Magnetic moments of Co2SO5 (C2)

The starting structure is that of Cu2SO5 (C2/m), with Cu replaced by Co.

Method
VASP relaxed the atoms and the lattice in PBE+U, with PBE PAW potentials (O, S, Co), a 520 eV cutoff, Gaussian smearing of 0.05 eV, U = 3.32 eV on Co d and 5×5×4 k-points along the computed cell's own vectors. r2SCAN was run once at that geometry, with no U, from the same starting spins. The spins are collinear and spin–orbit coupling is left out, so no moment has an orbital part. An atom's moment is the part within a sphere round it, so the atoms' moments needn't add up to the cell's. In a test, such moments on V to Ni lay typically 0.2 to 0.4 μB from measured ordered moments. In a test, a search of spin orders like the one below ended with antiparallel spins for three in four known antiferromagnets, and with parallel ones for seven in eight ferromagnets.

Computing times, on virtual CPUs of a shared Intel Xeon server
Method | k-points | Work | Runs | Total CPU time
PBE+U (VASP) | 5×5×4 | 1 cell of 16 atoms, relaxed | 19 | 18 h
r2SCAN (VASP) | 5×5×4 | 1 cell of 16 atoms, fixed geometry | 1 | 2.1 h
A total includes any relaxation, mostly from another method's geometry, and further runs for band edges, spin states, other properties or references, whose cells and meshes can differ.

The relaxed crystal lies within 0.1 Å of the higher symmetry C2/m. In a test of crystals so near a higher symmetry, about one in twenty had stopped over 1 meV per atom short of its minimum. The PBE+U formation energy is against the pure elements, each relaxed by the same method but with no U on Co. It includes the fitted corrections of Wang et al. (2021) that the Materials Project uses: −0.687 eV for each O and −1.638 eV for each Co. In a test on known compounds, such values lay typically 0.05 eV per atom from measured enthalpies, and over 0.18 in one case of ten. It doesn't show whether the crystal is stable against other compounds.

Results
Property | Method and value
Net spin moment of the 16-atom cell | PBE+U gives 0.00 μB, r2SCAN gives 0.00 μB
Formation energy | PBE+U gives −1.608 eV/atom
Volume | PBE+U gives 12.95 Å³ per atom

In PBE+U the state given has antiparallel spins that cancel, and a gap at the computed k-points. Its spins started with sizes of 4 μB on Co. The crystal was first relaxed from a start with parallel spins, and two other patterns of signs were then tried at that geometry. The lower lay 57 meV per atom of Co below the first state, so it was relaxed in its turn and is the one given. The first had parallel spins, with a net moment of 12.00 μB for this cell. An order that wasn't tried may lie lower. The relaxation kept the symmetry of the atoms and their starting spins. Any distortions of under 0.02 Å were then averaged out. The crystal started in the space group C2/m and ended in C2. That change may belong to this one state at 0 K, and need not be seen in a sample.

Structure
The crystal is monoclinic (C2). Its 16-atom cell in fractional coordinates:
a, b, c = 5.795, 5.795, 7.789 Å; α, β, γ = 115.09°, 115.09°, 66.81°
O 0.3062 0.6872 0.7606
O 0.3128 0.6938 0.2394
O 0.6931 0.3136 0.2396
O 0.6864 0.3069 0.7604
O 0.1536 0.1542 0.0325
O 0.8458 0.8464 0.9675
O 0.2981 0.2986 0.8085
O 0.7014 0.7019 0.1915
O 0.717 0.7189 0.5156
O 0.2811 0.283 0.4844
S 0.6107 0.6102 0.2986
S 0.3898 0.3893 0.7014
Co 0.0786 0.071 0.2192
Co 0.929 0.9214 0.7808
Co 0.4983 0.0017 0.9962
Co 0.9983 0.5017 0.0038

Spin moments in μB, in the same order of atoms:
PBE+U: 0.00 0.00 0.04 −0.04 0.02 −0.02 0.00 0.00 −0.02 0.02 0.00 0.00 2.72 −2.72 2.73 −2.73
r2SCAN: 0.00 0.00 0.05 −0.05 0.03 −0.03 0.00 0.00 −0.02 0.02 0.00 0.00 2.66 −2.66 2.67 −2.67